Relaxed structures: ScInO3

In ScInO3, one In atom in 8 was replaced by Ti or Ga. All runs used one cell of 40 atoms, in which the atoms and the lattice relaxed.

Ti substituting for In in ScInO3 (R3c), 1 in 8, spin-polarized, relaxed in PBEsol (VASP):
{"group": "R3", "cell": {"a": 10.794, "c": 14.383}, "sites": [["In", "3a", 0, 0, 0.1403], ["In", "9b", 0.1654, 0.334, 0.4719], ["In", "9b", 0.1663, 0.3337, 0.9737], ["O", "9b", 0.0075, 0.1471, 0.7479], ["O", "9b", 0.0078, 0.3566, 0.2502], ["O", "9b", 0.008, 0.6535, 0.7527], ["O", "9b", 0.0095, 0.8414, 0.5903], ["O", "9b", 0.0116, 0.8556, 0.2522], ["O", "9b", 0.0122, 0.1903, 0.0856], ["O", "9b", 0.1732, 0.6903, 0.5835], ["O", "9b", 0.1754, 0.4862, 0.0843], ["Sc", "3a", 0, 0, 0.354], ["Sc", "3a", 0, 0, 0.8544], ["Sc", "9b", 0.0027, 0.5015, 0.354], ["Sc", "9b", 0.1682, 0.8312, 0.1884], ["Ti", "3a", 0, 0, 0.6471]]}

Ga substituting for In in ScInO3 (R3c), 1 in 8, relaxed in PBEsol (VASP):
{"group": "R3", "cell": {"a": 10.761, "c": 14.379}, "sites": [["Ga", "3a", 0, 0, 0.6443], ["In", "3a", 0, 0, 0.1405], ["In", "9b", 0.0006, 0.4994, 0.1406], ["In", "9b", 0.0007, 0.5003, 0.6416], ["O", "9b", 0.004, 0.1464, 0.7478], ["O", "9b", 0.0067, 0.3549, 0.2505], ["O", "9b", 0.0076, 0.6531, 0.7526], ["O", "9b", 0.0097, 0.8545, 0.2518], ["O", "9b", 0.0115, 0.8393, 0.588], ["O", "9b", 0.0119, 0.1892, 0.0852], ["O", "9b", 0.1732, 0.6898, 0.5838], ["O", "9b", 0.1744, 0.4858, 0.0839], ["Sc", "3a", 0, 0, 0.3541], ["Sc", "3a", 0, 0, 0.8524], ["Sc", "9b", 0.0051, 0.5025, 0.3542], ["Sc", "9b", 0.1682, 0.8305, 0.1894]]}
